Orthorhombic InPS3 from first principles

InPS3 was derived from AgPS3 (C2/m) by replacing Ag by In.

The geometry is from PBE (GPAW, 550 eV cutoff) under symmetry constraints. Single-point runs followed with G0W0@PBEsol (VASP). Values from the machine-learned potential PET-OMat-S follow a separate relaxation.

Computing times, on virtual CPUs of a shared server
Method | k-points | One run
PBE (GPAW) | 5×5×4 | 5 min on 2 CPUs
mBJ (VASP) | 5×5×4 | not given
HSE06 (VASP) | 3×3×2 | not given
G0W0@PBEsol (VASP) | 2×2×2 | not given
PET-OMat-S | n/a | under 1 s on 1 CPU
One run is the wall time to compute the 10-atom cell from scratch, at fixed geometry with those k-points, plus any analysis of its bands, orbitals and charges, which differs between methods.

An atom moved by 1.2 Å as the cell relaxed, so its bonds may not be those that it was built with. The cell's proportions changed by 26% as it relaxed. The G0W0@PBEsol k-mesh misses a band edge, which was reached by a step of 0.30 eV along the PBE bands. The formation energy's elemental references include orthorhombic P and the S8 molecule. In PBE, the valence edge lies off the points of symmetry and was only roughly located, which at times puts the hole mass 10% or more off.

The crystal is orthorhombic (Immm). Its primitive cell in fractional coordinates:
a, b, c = 7.047, 7.047, 7.128 Å; α, β, γ = 120.38°, 120.38°, 70.24°
P 0.3357 0.3357 0.3357
P 0.6643 0.6643 0.6643
S 0.783 0.783 0.0189
S 0.217 0.217 0.9811
S 0.693 0.307 0.5
S 0.307 0.693 0.5
S 0.783 0.783 0.5471
S 0.217 0.217 0.4529
In 0.2509 0.7491 0
In 0.7491 0.2509 0

In has 4 S at 3.29 Å; P has 4 S at 2.00 to 2.16 Å.

Property | PBE | G0W0@PBEsol | PET-OMat-S
Band gap (eV) | 1.47 | 2.65 | n/a
Formation energy (eV/atom) | −0.254 | n/a | −0.273
Volume per atom (Å³) | 26.19 | n/a | 26.79
Harmonic-mean hole mass (m_e) | 0.95 | n/a | n/a
Highest TO phonon at Γ (cm⁻¹) | 618 | n/a | 618

In PBE the gap is indirect; the valence edge is mainly S p and In s; the conduction edge is mainly S p and P p.

At 0 K, PBE finds a vibration that is very soft or unstable.